Relaxed structures: Mg3Lu

The outermost plane of Lu on both faces of a (111) film of Mg3Lu was replaced by Li, Sc or Y. The film has 16 atoms in its cell. They relaxed, at the in-plane lattice that an earlier step gave it.

A (111) film of Mg3Lu, about 10 Å thick, relaxed in LDA (VASP):
16
Lattice="6.3837 0 0 -3.1918 5.5284 0 0 0 20.8184" pbc="T T F"
Mg 0 1.78 6.459
Mg -1.65 4.638 6.459
Mg 1.65 4.638 6.459
Lu 3.192 1.843 6.662
Lu 0 3.686 8.905
Mg 1.571 0.907 9.169
Mg 4.813 0.907 9.169
Mg 3.192 3.715 9.169
Mg -1.571 2.779 11.649
Mg 1.571 2.779 11.649
Mg 0 5.499 11.649
Lu 0 0 11.914
Lu 3.192 1.843 14.156
Mg 0 1.905 14.359
Mg -1.542 4.576 14.359
Mg 1.542 4.576 14.359

A (111) film of Mg3Lu, about 10 Å thick, with Li for the outermost Lu, relaxed in LDA (VASP):
16
Lattice="6.3837 0 0 -3.1918 5.5284 0 0 0 20.901" pbc="T T F"
Mg 0 1.816 6.613
Mg -1.619 4.62 6.613
Mg 1.619 4.62 6.613
Li 3.192 1.843 6.836
Lu 0 3.686 9.131
Mg 1.597 0.922 9.167
Mg 4.787 0.922 9.167
Mg 3.192 3.684 9.167
Mg 3.192 0.001 11.734
Mg 1.597 2.763 11.734
Mg 4.787 2.763 11.734
Lu 0 0 11.77
Li 3.192 1.843 14.065
Mg 0 1.869 14.288
Mg -1.573 4.594 14.288
Mg 1.573 4.594 14.288

A (111) film of Mg3Lu, about 10 Å thick, with Sc for the outermost Lu, relaxed in LDA (VASP):
16
Lattice="6.3837 0 0 -3.1918 5.5284 0 0 0 20.901" pbc="T T F"
Mg 0 1.784 6.522
Mg -1.647 4.637 6.522
Mg 1.647 4.637 6.522
Sc 3.192 1.843 6.816
Lu 0 3.686 8.963
Mg 1.576 0.91 9.201
Mg 4.807 0.91 9.201
Mg 3.192 3.708 9.201
Mg -1.576 2.775 11.7
Mg 1.576 2.775 11.7
Mg 0 5.506 11.7
Lu 0 0 11.938
Sc 3.192 1.843 14.085
Mg 0 1.902 14.379
Mg -1.545 4.577 14.379
Mg 1.545 4.577 14.379

A (111) film of Mg3Lu, about 10 Å thick, with Y for the outermost Lu, relaxed in LDA (VASP):
16
Lattice="6.3837 0 0 -3.1918 5.5284 0 0 0 20.901" pbc="T T F"
Mg 0 1.776 6.525
Mg -1.654 4.641 6.525
Mg 1.654 4.641 6.525
Y 3.192 1.843 6.646
Lu 0 3.686 8.949
Mg 1.576 0.91 9.208
Mg 4.807 0.91 9.208
Mg 3.192 3.708 9.208
Mg -1.576 2.776 11.693
Mg 1.576 2.776 11.693
Mg 0 5.506 11.693
Lu 0 0 11.952
Y 3.192 1.843 14.255
Mg 0 1.91 14.376
Mg -1.538 4.573 14.376
Mg 1.538 4.573 14.376
